Relaxed structures: YbCu2Si2

The outermost plane of Cu on both faces of a (100) film of YbCu2Si2 was replaced by Ag, Pt or Au. The film has 20 atoms in its cell. They relaxed, at the in-plane lattice that an earlier step gave it.

A (100) film of YbCu2Si2, about 8 Å thick, relaxed in PBEsol:
20
Lattice="9.8468 0 0 0 3.9238 0 0 0 18.8859" pbc="T T F"
Si 1.169 1.962 6.348
Si 8.678 1.962 6.348
Cu 2.347 0 6.649
Cu 7.5 0 6.649
Yb 4.923 1.962 6.591
Yb 0 0 8.448
Cu 2.442 1.962 8.418
Cu 7.405 1.962 8.418
Si 3.759 0 8.477
Si 6.088 0 8.477
Si 1.165 1.962 10.409
Yb 4.923 1.962 10.438
Si 8.682 1.962 10.409
Cu 2.481 0 10.468
Cu 7.366 0 10.468
Cu 2.576 1.962 12.237
Cu 7.271 1.962 12.237
Yb 0 0 12.295
Si 3.755 0 12.538
Si 6.092 0 12.538

A (100) film of YbCu2Si2, about 8 Å thick, with Ag for the outermost Cu, relaxed in PBEsol:
20
Lattice="9.8468 0 0 0 3.9238 0 0 0 19.1896" pbc="T T F"
Ag 2.508 0 6.545
Ag 7.339 0 6.545
Si 1.128 1.962 6.452
Si 8.719 1.962 6.452
Yb 4.923 1.962 6.708
Yb 0 0 8.573
Cu 2.45 1.962 8.563
Cu 7.397 1.962 8.563
Si 3.772 0 8.685
Si 6.075 0 8.685
Si 1.152 1.962 10.505
Si 8.695 1.962 10.505
Cu 2.474 0 10.627
Cu 7.373 0 10.627
Yb 4.923 1.962 10.617
Yb 0 0 12.482
Ag 2.416 1.962 12.645
Ag 7.431 1.962 12.645
Si 3.795 0 12.738
Si 6.051 0 12.738

A (100) film of YbCu2Si2, about 8 Å thick, with Pt for the outermost Cu, relaxed in PBEsol:
20
Lattice="9.8468 0 0 0 3.9238 0 0 0 19.1896" pbc="T T F"
Si 1.204 1.962 6.306
Si 8.642 1.962 6.306
Yb 4.923 1.962 6.642
Pt 2.398 0 6.716
Pt 7.448 0 6.716
Yb 0 0 8.527
Si 3.767 0 8.643
Si 6.079 0 8.643
Cu 2.419 1.962 8.594
Cu 7.427 1.962 8.594
Si 1.156 1.962 10.546
Si 8.691 1.962 10.546
Cu 2.504 0 10.595
Cu 7.343 0 10.595
Yb 4.923 1.962 10.662
Yb 0 0 12.548
Pt 2.525 1.962 12.474
Pt 7.322 1.962 12.474
Si 3.719 0 12.883
Si 6.128 0 12.883

A (100) film of YbCu2Si2, about 8 Å thick, with Au for the outermost Cu, relaxed in PBEsol:
20
Lattice="9.8468 0 0 0 3.9238 0 0 0 19.1896" pbc="T T F"
Si 1.147 1.962 6.347
Si 8.7 1.962 6.347
Au 2.461 0 6.611
Au 7.386 0 6.611
Yb 4.923 1.962 6.649
Yb 0 0 8.587
Cu 2.444 1.962 8.598
Cu 7.402 1.962 8.598
Si 3.779 0 8.666
Si 6.068 0 8.666
Si 1.145 1.962 10.524
Si 8.702 1.962 10.524
Cu 2.479 0 10.592
Cu 7.368 0 10.592
Yb 4.923 1.962 10.603
Yb 0 0 12.541
Au 2.463 1.962 12.579
Au 7.384 1.962 12.579
Si 3.776 0 12.842
Si 6.071 0 12.842
